SbNbH8 (C2/m)

This crystal was built from SbTaF8 (C2/m; itself made from PbF4 by substitution) by replacing Ta by Nb, then replacing F by H.

GPAW relaxed the cell in PBE+D3(BJ), with GPAW's PBE PAW data sets, plane waves to 600 eV, Gaussian smearing of 0.1 eV, D3(BJ) dispersion.

Computing times, on virtual CPUs of a shared server
Method | k-points | One run
PBE+D3(BJ) (GPAW) | 9×9×4 | 2.6 min on 2 CPUs
r2SCAN (GPAW) | 9×9×4 | 3.6 min on 4 CPUs
One run is the wall time to compute the 10-atom cell from scratch, at fixed geometry with those k-points, plus any analysis of its bands, orbitals and charges, which differs between methods.

An atom moved by 0.8 Å as the cell relaxed, so its bonds may not be those that it was built with. The cell's proportions changed by 31% as it relaxed. A machine-learned potential finds that this structure, once disturbed, distorts and gains at least 301 meV per atom. The density of states is a broadened average over interpolated bands, and can be 20% or more from the value at the Fermi level itself.

The crystal is monoclinic (C2/m). Its primitive cell in fractional coordinates:
a, b, c = 3.573, 3.573, 7.051 Å; α, β, γ = 106.3°, 106.3°, 62.58°
H 0.3384 0.3384 0.6195
H 0.1309 0.1309 0.7852
H 0.5 0.5 0
H 0.7338 0.7338 0.7898
H 0.2662 0.2662 0.2102
H 0.8691 0.8691 0.2148
H 0.5 0.5 0.5
H 0.6616 0.6616 0.3805
Sb 0 0 0
Nb 0 0 0.5

Method | Formation energy (eV/atom) | Volume per atom (Å³) | Density of states at E_F (states/eV per atom)
PBE+D3(BJ) | 0.528 | 7.55 | 0.20

It has no band gap in PBE+D3(BJ), and the states at the Fermi level are mainly Nb d.

In PBE+D3(BJ) it is unstable against its elements.